Relaxed structures: PbSiCl6

In PbSiCl6, a fraction x of the Si atoms was replaced by Sn. Every composition used one cell of 16 atoms with 2 of these sites, and the atoms and the lattice relaxed.

PbSiCl6 (C2), relaxed in PBE+D3(BJ) (GPAW):
{"group": "C2", "cell": {"a": 6.77, "b": 11.727, "c": 5.924, "beta": 90.02}, "sites": [["Cl", "4c", 0.1262, 0.4692, 0.7763], ["Cl", "4c", 0.1406, 0.2023, 0.7764], ["Cl", "4c", 0.233, 0.8285, 0.7763], ["Pb", "2a", 0, 0, 0], ["Si", "2a", 0, 0.3333, 0]]}

PbSnCl6 (C2), relaxed in PBE+D3(BJ) (GPAW):
{"group": "C2", "cell": {"a": 6.924, "b": 11.98, "c": 6.026, "beta": 90.1}, "sites": [["Cl", "4c", 0.1389, 0.4803, 0.7604], ["Cl", "4c", 0.1504, 0.1903, 0.7605], ["Cl", "4c", 0.2101, 0.8295, 0.76], ["Pb", "2a", 0, 0.9998, 0], ["Sn", "2a", 0, 0.3334, 0]]}
